Relaxed structures: Pt12GaSn3

One point defect at a time was put into Pt12GaSn3: Sn vacancy (site 1 of 2); Ga-on-Sn antisite (site 2 of 2); Sn-on-Pt antisite (site 2 of 5). The perfect cell has 32 atoms. Its lattice was held, and the atoms relaxed.

A neutral Sn vacancy (site 1 of 2) in Pt12GaSn3 (P4/mmm), 32-atom cell, relaxed in r2SCAN:
{"group": "I4/mmm", "cell": {"a": 5.657, "c": 31.918}, "sites": [["Ga", "4e", 0, 0, 0.2507], ["Pt", "4c", 0, 0.5, 0], ["Pt", "4d", 0, 0.5, 0.25], ["Pt", "8g", 0, 0.5, 0.1256], ["Pt", "16m", 0.2459, 0.2459, 0.4392], ["Pt", "16m", 0.249, 0.249, 0.1899], ["Sn", "2a", 0, 0, 0], ["Sn", "4e", 0, 0, 0.1235], ["Sn", "4e", 0, 0, 0.3747]]}

A neutral Sn vacancy (site 1 of 2) in Pt12GaSn3 (P4/mmm), 32-atom cell, relaxed in PBEsol:
{"group": "I4/mmm", "cell": {"a": 5.631, "c": 31.774}, "sites": [["Ga", "4e", 0, 0, 0.2508], ["Pt", "4c", 0, 0.5, 0], ["Pt", "4d", 0, 0.5, 0.25], ["Pt", "8g", 0, 0.5, 0.1255], ["Pt", "16m", 0.2453, 0.2453, 0.4394], ["Pt", "16m", 0.2488, 0.2488, 0.1898], ["Sn", "2a", 0, 0, 0], ["Sn", "4e", 0, 0, 0.1231], ["Sn", "4e", 0, 0, 0.3746]]}

A neutral Ga-on-Sn antisite (site 2 of 2) in Pt12GaSn3 (P4/mmm), 32-atom cell, relaxed in r2SCAN:
{"group": "I4mm", "cell": {"a": 5.657, "c": 31.918}, "sites": [["Ga", "2a", 0, 0, 0.0008], ["Ga", "2a", 0, 0, 0.1218], ["Ga", "2a", 0, 0, 0.5023], ["Pt", "4b", 0, 0.5, 0.001], ["Pt", "4b", 0, 0.5, 0.1232], ["Pt", "4b", 0, 0.5, 0.2492], ["Pt", "4b", 0, 0.5, 0.3766], ["Pt", "8c", 0.2471, 0.2471, 0.0609], ["Pt", "8c", 0.2471, 0.2471, 0.1849], ["Pt", "8c", 0.2493, 0.2493, 0.813], ["Pt", "8c", 0.2494, 0.2494, 0.4413], ["Sn", "2a", 0, 0, 0.2493], ["Sn", "2a", 0, 0, 0.3776], ["Sn", "2a", 0, 0, 0.6222], ["Sn", "2a", 0, 0, 0.7477], ["Sn", "2a", 0, 0, 0.8783]]}

A neutral Ga-on-Sn antisite (site 2 of 2) in Pt12GaSn3 (P4/mmm), 32-atom cell, relaxed in PBEsol:
{"group": "I4mm", "cell": {"a": 5.631, "c": 31.774}, "sites": [["Ga", "2a", 0, 0, 0.0008], ["Ga", "2a", 0, 0, 0.1219], ["Ga", "2a", 0, 0, 0.5022], ["Pt", "4b", 0, 0.5, 0.001], ["Pt", "4b", 0, 0.5, 0.1232], ["Pt", "4b", 0, 0.5, 0.2492], ["Pt", "4b", 0, 0.5, 0.3766], ["Pt", "8c", 0.2471, 0.2471, 0.0609], ["Pt", "8c", 0.2471, 0.2471, 0.1849], ["Pt", "8c", 0.2493, 0.2493, 0.813], ["Pt", "8c", 0.2495, 0.2495, 0.4412], ["Sn", "2a", 0, 0, 0.2493], ["Sn", "2a", 0, 0, 0.3775], ["Sn", "2a", 0, 0, 0.6223], ["Sn", "2a", 0, 0, 0.7478], ["Sn", "2a", 0, 0, 0.8782]]}

A neutral Sn-on-Pt antisite (site 2 of 5) in Pt12GaSn3 (P4/mmm), 32-atom cell, relaxed in r2SCAN:
{"group": "I4/mmm", "cell": {"a": 5.657, "c": 31.918}, "sites": [["Ga", "4d", 0, 0.5, 0.25], ["Pt", "2b", 0, 0, 0.5], ["Pt", "4e", 0, 0, 0.1254], ["Pt", "4e", 0, 0, 0.2503], ["Pt", "4e", 0, 0, 0.373], ["Pt", "16m", 0.2489, 0.2489, 0.4375], ["Pt", "16m", 0.249, 0.249, 0.1905], ["Sn", "2a", 0, 0, 0], ["Sn", "4c", 0, 0.5, 0], ["Sn", "8g", 0, 0.5, 0.1291]]}

A neutral Sn-on-Pt antisite (site 2 of 5) in Pt12GaSn3 (P4/mmm), 32-atom cell, relaxed in PBEsol:
{"group": "I4/mmm", "cell": {"a": 5.631, "c": 31.774}, "sites": [["Ga", "4d", 0, 0.5, 0.25], ["Pt", "2b", 0, 0, 0.5], ["Pt", "4e", 0, 0, 0.1256], ["Pt", "4e", 0, 0, 0.2503], ["Pt", "4e", 0, 0, 0.3723], ["Pt", "16m", 0.2483, 0.2483, 0.4371], ["Pt", "16m", 0.2489, 0.2489, 0.1906], ["Sn", "2a", 0, 0, 0], ["Sn", "4c", 0, 0.5, 0], ["Sn", "8g", 0, 0.5, 0.1289]]}
